Monoclinic TlZnVO4 from first principles

The starting structure is that of TlZnAsO4 (P21), with As replaced by V.

Method
VASP relaxed the atoms and the lattice in PBE+U, with PBE PAW potentials (O, V_pv, Zn, Tl_d), a 520 eV cutoff, Gaussian smearing of 0.05 eV, U = 3.25 eV on V d and 3×4×3 k-points along the computed cell's own vectors. r2SCAN was run once at that geometry, with no U, from the same starting spins. The spins are collinear and spin–orbit coupling is left out, so no moment has an orbital part. An atom's moment is the part within a sphere round it, so the atoms' moments needn't add up to the cell's.

Computing times, on virtual CPUs of a shared server
Method | k-points | Work | Runs | Total CPU time
PBE+U (VASP) | 3×4×3 | 1 cell of 28 atoms, relaxed | 4 | 4.4 h
r2SCAN (VASP) | 3×4×3 | 1 cell of 28 atoms, fixed geometry | 1 | 2.1 h
A total includes any relaxation, mostly from another method's geometry, and further runs for band edges, spin states, other properties or references, whose cells and meshes can differ.

The PBE+U formation energy is against the pure elements, each relaxed by the same method but with no U on V. It includes the fitted corrections of Wang et al. (2021) that the Materials Project uses: −0.687 eV for each O and −1.700 eV for each V. In a test on known compounds, such values lay typically 0.05 eV per atom from measured enthalpies, and over 0.18 in one case of ten. It doesn't show whether the crystal is stable against other compounds.

Results
Property | Method and value
Net spin moment of the 28-atom cell | PBE+U gives 0.00 μB, r2SCAN gives 0.00 μB
Formation energy | PBE+U gives −1.989 eV/atom
Volume | PBE+U gives 17.70 Å³ per atom

In PBE+U the state given has no atom with a moment of 0.1 μB or more, and a gap at the computed k-points. Its spins started with sizes of 3 μB on V. The crystal was first relaxed from a start with parallel spins, and two other patterns of signs were then tried at that geometry. Both ended with much the same moments as the first. An order that wasn't tried may lie lower. The relaxation kept the symmetry of the atoms and their starting spins. Any distortions of under 0.02 Å were then averaged out.

Structure
The crystal is monoclinic (P21). Its 28-atom cell in POSCAR format:
TlZnVO4
1.0
8.9328 0 0.05
0 5.8148 0
-0.1289 0 9.5409
O V Zn Tl
16 4 4 4
Direct
0.31 0.899 0.7602
0.69 0.399 0.2398
0.7497 0.2818 0.5551
0.2503 0.7818 0.4449
0.7943 0.2611 0.9694
0.2057 0.7611 0.0306
0.6839 0.8945 0.7313
0.3161 0.3945 0.2687
0.2324 0.3204 0.5502
0.7676 0.8204 0.4498
0.7927 0.7342 0.0386
0.2073 0.2342 0.9614
0.0172 0.4851 0.3489
0.9828 0.9851 0.6511
0.482 0.002 0.0069
0.518 0.502 0.9931
0.6968 0.4743 0.0637
0.2022 0.4964 0.4045
0.3032 0.9743 0.9363
0.7978 0.9964 0.5955
0.807 0.4951 0.406
0.193 0.9951 0.594
0.6851 0.9745 0.9288
0.3149 0.4745 0.0712
0.5008 0.5312 0.6947
0.4992 0.0312 0.3053
0.0035 0.4587 0.8076
0.9965 0.9587 0.1924

Spin moments in μB, in the same order of atoms:
PBE+U: 0.00 0.00 0.00 0.00 0.00 0.00 0.00 0.00 0.00 0.00 0.00 0.00 0.00 0.00 0.00 0.00 0.00 0.00 0.00 0.00 0.00 0.00 0.00 0.00 0.00 0.00 0.00 0.00
r2SCAN: 0.00 0.00 0.00 0.00 0.00 0.00 0.00 0.00 0.00 0.00 0.00 0.00 0.00 0.00 0.00 0.00 0.00 0.00 0.00 0.00 0.00 0.00 0.00 0.00 0.00 0.00 0.00 0.00